Hexagonal SbNbBi2I2 from first principles

SbNbBi2I2 was modelled from SbTaAs2Cl2 (P-6m2; itself made from NbSe2 by substitution) by replacing As by Bi, then replacing Cl by I, then replacing Ta by Nb.

How was it computed?
The geometry is from PBE+D3(BJ) (GPAW, 550 eV cutoff) under symmetry constraints. Single-point runs followed with LAK (VASP).

Computing times, on virtual CPUs of a shared server
Method | k-points | One run
PBE+D3(BJ) (GPAW) | 12×12×3 | 1.7 min on 2 CPUs
LAK (VASP) | 12×12×3 | not given
One run is the wall time to compute the 6-atom cell from scratch, at fixed geometry with those k-points, plus any analysis of its bands, orbitals and charges, which differs between methods.

A machine-learned potential finds that this structure, once disturbed, distorts and gains at least 158 meV per atom. The density of states is a broadened average over interpolated bands, and can be 20% or more from the value at the Fermi level itself. The formation energy's elemental references include the I2 molecule.

Where are the atoms?
The crystal is hexagonal, P-6m2 (No. 187), with a = 3.621 Å, c = 15.019 Å. Its sites are I 2h (1/3, 2/3, 0.1585); Bi 2i (2/3, 1/3, 0.3597); Sb 1a (0, 0, 0); Nb 1b (0, 0, 1/2).

What does the calculation predict?
Property | Method and value
Formation energy (eV/atom) | PBE+D3(BJ) gives 0.044
Volume per atom (Å³) | PBE+D3(BJ) gives 28.42
Density of states at E_F (states/eV per atom) | PBE+D3(BJ) gives 0.72, LAK gives 0.65

It has no band gap in PBE+D3(BJ).

What is known of its stability?
In PBE+D3(BJ) it is unstable against its elements.